Relaxed structures: ZrS3

The amount of Ag in ZrS3 was varied, by putting it in place of one Zr atom in cells of 32 and 16 atoms. In each cell the atoms and the lattice relaxed.

Ag substituting for Zr in ZrS3 (P21/m), 12.5% Ag, spin-polarized, relaxed in r2SCAN+D3(BJ):
32
Lattice="5.1284 7.2968 0.6116 5.1284 -7.2968 0.6116 -4.9998 0 -9.672" pbc="T T T"
S -2.289 0.529 -8.034
S 0.72 0.877 -7.464
S 0.72 4.596 -7.464
S 2.839 -2.353 -7.423
S 0.912 -6.265 -7.323
S 0.912 -2.856 -7.323
S 2.755 0.988 -7.139
S 2.755 4.484 -7.139
Zr 1.557 -0.891 -5.734
Zr 1.429 2.736 -5.736
Zr 1.557 6.363 -5.734
Ag 1.137 -4.56 -5.564
S -1.133 -0.935 -5.168
S 3.961 -4.56 -4.607
S 3.995 -0.889 -4.556
S 3.779 2.736 -4.476
S 1.276 -2.711 -3.866
S 1.278 0.905 -3.881
S 1.278 4.568 -3.881
S 6.404 0.887 -3.255
Zr 3.746 -6.35 -2.747
Zr 3.746 -2.771 -2.747
Zr 3.725 0.894 -2.661
Zr 3.725 4.579 -2.661
S 2.533 -4.56 -1.296
S 2.485 -0.971 -1.347
S 2.512 2.736 -1.225
S 4.581 -4.56 -1.032
S 4.519 -0.952 -0.979
S 4.567 2.736 -1.005
S 4.519 6.425 -0.979
S 7.613 -0.853 -0.736

Ag substituting for Zr in ZrS3 (P21/m), 12.5% Ag, spin-polarized, relaxed in rVV10:
32
Lattice="5.1827 7.3886 0.5128 5.1827 -7.3886 0.5128 -4.8746 0 -9.6019" pbc="T T T"
S -2.269 0.49 -8.059
S 2.913 -2.337 -7.546
S 0.754 0.902 -7.523
S 0.754 4.64 -7.523
S 0.964 -6.361 -7.419
S 0.964 -2.875 -7.419
S 2.829 1.014 -7.231
S 2.829 4.528 -7.231
Zr 1.635 -0.897 -5.8
Zr 1.507 2.771 -5.784
Zr 1.635 6.438 -5.8
Ag 1.228 -4.618 -5.628
S -1.067 -0.948 -5.159
S 4.074 -4.618 -4.698
S 4.116 -0.9 -4.646
S 3.898 2.771 -4.549
S 1.386 -2.729 -3.898
S 1.387 0.914 -3.911
S 1.387 4.628 -3.911
S 6.569 0.882 -3.385
Zr 3.897 -6.428 -2.814
Zr 3.897 -2.807 -2.814
Zr 3.88 0.905 -2.719
Zr 3.88 4.637 -2.719
S 2.639 -0.988 -1.383
S 2.692 -4.618 -1.327
S 2.68 2.771 -1.237
S 4.778 -4.618 -1.095
S 4.774 2.771 -1.068
S 4.71 -0.967 -1.027
S 4.71 6.508 -1.027
S 7.822 -0.859 -0.87

Ag substituting for Zr in ZrS3 (P21/m), 12.5% Ag, spin-polarized, relaxed in HSE06+D3(BJ):
32
Lattice="5.0518 7.2026 0.5878 5.0518 -7.2026 0.5878 -4.9092 0 -9.4287" pbc="T T T"
S -2.227 0.56 -7.847
S 2.825 -2.361 -7.259
S 0.716 0.867 -7.335
S 0.716 4.535 -7.335
S 0.895 -6.2 -7.227
S 0.895 -2.803 -7.227
S 2.74 0.961 -6.997
S 2.74 4.441 -6.997
Zr 1.537 -0.883 -5.612
Zr 1.419 2.701 -5.621
Zr 1.537 6.285 -5.612
Ag 1.126 -4.502 -5.48
S -1.107 -0.925 -5.053
S 3.907 -4.502 -4.522
S 3.945 -0.876 -4.465
S 3.725 2.701 -4.388
S 1.264 -2.688 -3.765
S 1.265 0.89 -3.772
S 1.265 4.512 -3.772
S 6.316 0.887 -3.178
Zr 3.702 -6.267 -2.665
Zr 3.702 -2.736 -2.665
Zr 3.676 0.885 -2.581
Zr 3.676 4.517 -2.581
S 2.44 -0.962 -1.288
S 2.492 -4.502 -1.23
S 2.467 2.701 -1.165
S 4.531 -4.502 -0.961
S 4.464 -0.943 -0.908
S 4.512 2.701 -0.933
S 4.464 6.345 -0.908
S 7.492 -0.839 -0.7

Ag substituting for Zr in ZrS3 (P21/m), 25% Ag, spin-polarized, relaxed in r2SCAN+D3(BJ):
16
Lattice="-5.2577 3.5818 0.0071 5.2577 3.5818 -0.0071 1.2192 3.5818 -9.2548" pbc="T T T"
S -2.232 7.436 -7.921
S 3.025 8.682 -7.929
S 1.096 4.322 -7.676
S 1.096 8.214 -7.676
Ag 1.683 6.268 -5.907
Zr -3.352 6.268 -5.744
S 4.585 6.268 -5.124
S -0.84 6.268 -5.045
S -3.364 4.417 -4.019
S 1.894 4.537 -4.027
Zr -0.738 4.464 -3.228
Zr 4.52 4.491 -3.235
S 0.363 2.686 -1.654
S -1.7 2.686 -1.577
S -1.801 6.268 -1.63
S 0.261 6.268 -1.641

Ag substituting for Zr in ZrS3 (P21/m), 25% Ag, spin-polarized, relaxed in rVV10:
16
Lattice="-5.3002 3.6242 -0.0045 5.3002 3.6242 0.0045 1.2086 3.6242 -9.3233" pbc="T T T"
S -2.247 7.566 -7.994
S 3.053 8.743 -7.989
S 1.083 4.36 -7.766
S 1.083 8.325 -7.766
Ag 1.677 6.342 -5.971
Zr -3.388 6.342 -5.822
S -0.853 6.342 -5.079
S 4.609 6.342 -5.148
S -3.399 4.49 -4.053
S 1.901 4.57 -4.049
Zr -0.753 4.516 -3.239
Zr 4.547 4.545 -3.234
S -1.74 2.718 -1.575
S 0.358 2.718 -1.644
S -1.83 6.342 -1.622
S 0.266 6.342 -1.64
